Crystal record: PtHgGa (F-43m)

This crystal was derived from PtHgPb (F-43m; itself made from PtIn2 by substitution) by replacing Pb by Ga.

The geometry is from PBEsol (VASP, 500 eV cutoff) under symmetry constraints. Values from the machine-learned potential PET-OMat-S and PW91 (GPAW) follow a separate relaxation.

Computing times, on virtual CPUs of a shared server
Method | k-points | One run
PBEsol (VASP) | 11×11×11 | not given
PW91 (GPAW) | 11×11×11 | 56 s on 2 CPUs
r2SCAN (GPAW) | 11×11×11 | 92 s on 2 CPUs
PET-OMat-S | n/a | under 1 s on 1 CPU
One run is the wall time to compute the 3-atom cell from scratch, at fixed geometry with those k-points, plus any analysis of its bands, orbitals and charges, which differs between methods.

A machine-learned potential finds that this structure, once disturbed, distorts and gains at least 33 meV per atom. The density of states is a broadened average over interpolated bands, and can be 20% or more from the value at the Fermi level itself. The Fermi velocity is from interpolated bands, which at times puts it 10 to 20% too low.

The crystal is cubic (F-43m). Its primitive cell in extended XYZ format, in Å:
3
Lattice="0 3.0952 3.0952 3.0952 0 3.0952 3.0952 3.0952 0" pbc="T T T"
Pt 0 0 0
Hg 1.548 1.548 1.548
Ga 4.643 4.643 4.643

Property | Method and value
Formation energy (eV/atom) | PBEsol gives −0.179, PET-OMat-S gives −0.174, PW91 gives −0.205
Volume per atom (Å³) | PBEsol gives 19.77, PET-OMat-S gives 20.93, PW91 gives 20.77
Bulk modulus (GPa) | PBEsol gives 114
Density of states at E_F (states/eV per atom) | PBEsol gives 0.42, PW91 gives 0.44
Shear modulus (GPa) | PBEsol gives 3
Highest phonon at Γ (cm⁻¹) | PBEsol gives 140, PET-OMat-S gives 123
Mean Fermi velocity (10⁵ m/s) | PBEsol gives 10.0, PW91 gives 9.5

It has no band gap in PBEsol.

At 0 K, PBEsol finds no imaginary vibration at the zone centre, though PET-OMat-S finds almost no stiffness against one strain.